Relaxed structures: ZrTiAs

Films of ZrTiAs with (100) faces were cut to different thicknesses. Each has the bulk's composition, and bare surfaces. The in-plane lattice was held at the bulk's, and all atoms relaxed.

The (100) surface of ZrTiAs (I4/mmm), 3.7 Å film, relaxed in r2SCAN:
12
Lattice="14.8773 0 0 0 3.778 0 0 0 14.871" pbc="T T F"
Ti 0 0 6.258
As 1.858 1.889 6.294
As 13.019 1.889 6.294
Ti 7.439 0 6.581
Zr 4.812 1.889 6.799
Zr 10.065 1.889 6.799
Zr 2.626 0 8.072
Zr 12.251 0 8.072
Ti 0 1.889 8.29
As 5.58 0 8.577
As 9.297 0 8.577
Ti 7.439 1.889 8.613

The (100) surface of ZrTiAs (I4/mmm), 3.7 Å film, relaxed in PBEsol:
12
Lattice="14.7369 0 0 0 3.7419 0 0 0 14.871" pbc="T T F"
Ti 0 0 6.254
As 1.854 1.871 6.295
As 12.883 1.871 6.295
Ti 7.368 0 6.619
Zr 4.772 1.871 6.813
Zr 9.965 1.871 6.813
Zr 2.597 0 8.058
Zr 12.14 0 8.058
Ti 0 1.871 8.252
As 5.514 0 8.576
As 9.223 0 8.576
Ti 7.368 1.871 8.617

The (100) surface of ZrTiAs (I4/mmm), 5.6 Å film, relaxed in r2SCAN:
18
Lattice="14.8773 0 0 0 3.778 0 0 0 16.7419" pbc="T T F"
Ti 7.439 0 6.339
Ti 0 0 6.466
As 1.947 1.889 6.473
As 12.93 1.889 6.473
Zr 4.814 1.889 6.596
Zr 10.063 1.889 6.596
Zr 2.727 0 8.371
As 5.579 0 8.371
As 9.298 0 8.371
Zr 12.151 0 8.371
Ti 0 1.889 8.371
Ti 7.439 1.889 8.371
Zr 4.814 1.889 10.146
Zr 10.063 1.889 10.146
Ti 0 0 10.276
As 1.947 1.889 10.268
As 12.93 1.889 10.268
Ti 7.439 0 10.403

The (100) surface of ZrTiAs (I4/mmm), 5.6 Å film, relaxed in PBEsol:
18
Lattice="14.7369 0 0 0 3.7419 0 0 0 16.7419" pbc="T T F"
Ti 7.368 0 6.439
Ti 0 0 6.487
As 1.927 1.871 6.481
As 12.81 1.871 6.481
Zr 4.75 1.871 6.627
Zr 9.987 1.871 6.627
Zr 2.678 0 8.371
As 5.492 0 8.371
As 9.245 0 8.371
Zr 12.059 0 8.371
Ti 0 1.871 8.371
Ti 7.368 1.871 8.371
Zr 4.75 1.871 10.115
Zr 9.987 1.871 10.115
Ti 0 0 10.255
Ti 7.368 0 10.303
As 1.927 1.871 10.261
As 12.81 1.871 10.261

The (100) surface of ZrTiAs (I4/mmm), 7.5 Å film, relaxed in r2SCAN:
24
Lattice="14.8773 0 0 0 3.778 0 0 0 18.6129" pbc="T T F"
Ti 0 0 6.36
As 1.955 1.889 6.385
As 12.922 1.889 6.385
Ti 7.439 0 6.475
Zr 4.803 1.889 6.624
Zr 10.074 1.889 6.624
Ti 0 1.889 8.241
Zr 2.685 0 8.286
Zr 12.192 0 8.286
As 5.542 0 8.422
As 9.336 0 8.422
Ti 7.439 1.889 8.421
Ti 0 0 10.192
As 1.897 1.889 10.191
As 12.98 1.889 10.191
Zr 4.754 1.889 10.327
Zr 10.124 1.889 10.327
Ti 7.439 0 10.372
Zr 2.635 0 11.989
Zr 12.242 0 11.989
Ti 0 1.889 12.138
As 5.484 0 12.227
As 9.394 0 12.227
Ti 7.439 1.889 12.253

The (100) surface of ZrTiAs (I4/mmm), 7.5 Å film, relaxed in PBEsol:
24
Lattice="14.7369 0 0 0 3.7419 0 0 0 18.6129" pbc="T T F"
Ti 0 0 6.38
As 1.934 1.871 6.401
As 12.803 1.871 6.401
Ti 7.368 0 6.522
Zr 4.756 1.871 6.665
Zr 9.981 1.871 6.665
Zr 2.653 0 8.291
Zr 12.084 0 8.291
Ti 0 1.871 8.26
As 5.479 0 8.436
As 9.258 0 8.436
Ti 7.368 1.871 8.434
Ti 0 0 10.179
As 1.89 1.871 10.177
As 12.847 1.871 10.177
Zr 4.715 1.871 10.322
Zr 10.022 1.871 10.322
Ti 7.368 0 10.353
Zr 2.612 0 11.948
Zr 12.125 0 11.948
Ti 0 1.871 12.091
As 5.434 0 12.212
As 9.302 0 12.212
Ti 7.368 1.871 12.233
